Relaxed structures: SrCaC2O6

In SrCaC2O6, a fraction x of the Ca atoms was replaced by Mg. Every composition used one cell of 20 atoms with 2 of these sites, and the atoms and the lattice relaxed.

SrCaC2O6 (Pmc21), relaxed in r2SCAN (VASP):
{"group": "Pmc2_1", "cell": {"a": 5.263, "b": 6.407, "c": 7.342}, "sites": [["C", "2a", 0, 0.4135, 0.8381], ["C", "2b", 0.5, 0.0379, 0.5769], ["Ca", "2b", 0.5, 0.4823, 0.5493], ["O", "2a", 0, 0.2427, 0.9249], ["O", "2b", 0.5, 0.1513, 0.1357], ["O", "4c", 0.211, 0.4924, 0.2956], ["O", "4c", 0.2882, 0.137, 0.5515], ["Sr", "2a", 0, 0.1118, 0.2551]]}

Sr2CaMgC4O12 (Pm), relaxed in PBE (VASP):
{"group": "Pm", "cell": {"a": 6.542, "b": 5.144, "c": 7.224, "beta": 91.59}, "sites": [["C", "1a", 0.4237, 0, 0.8184], ["C", "1a", 0.5882, 0, 0.3571], ["C", "1b", 0.0435, 0.5, 0.5824], ["C", "1b", 0.9526, 0.5, 0.0737], ["Ca", "1b", 0.5098, 0.5, 0.0494], ["Mg", "1b", 0.4383, 0.5, 0.5472], ["O", "1a", 0.2758, 0, 0.9305], ["O", "1a", 0.7714, 0, 0.4161], ["O", "1b", 0.1436, 0.5, 0.1271], ["O", "1b", 0.8624, 0.5, 0.6444], ["O", "2c", 0.1446, 0.2849, 0.5545], ["O", "2c", 0.4877, 0.2191, 0.326], ["O", "2c", 0.5074, 0.2192, 0.7661], ["O", "2c", 0.8536, 0.2825, 0.0512], ["Sr", "1a", 0.1154, 0, 0.2565], ["Sr", "1a", 0.8889, 0, 0.7497]]}

SrMgC2O6 (Pmc21), relaxed in PBE (VASP):
{"group": "Pmc2_1", "cell": {"a": 5.09, "b": 6.649, "c": 6.902}, "sites": [["C", "2a", 0, 0.4126, 0.8358], ["C", "2b", 0.5, 0.0508, 0.5809], ["Mg", "2b", 0.5, 0.4343, 0.5511], ["O", "2a", 0, 0.241, 0.9124], ["O", "2b", 0.5, 0.1326, 0.1355], ["O", "4c", 0.2231, 0.4915, 0.2975], ["O", "4c", 0.283, 0.1529, 0.5563], ["Sr", "2a", 0, 0.1182, 0.2508]]}
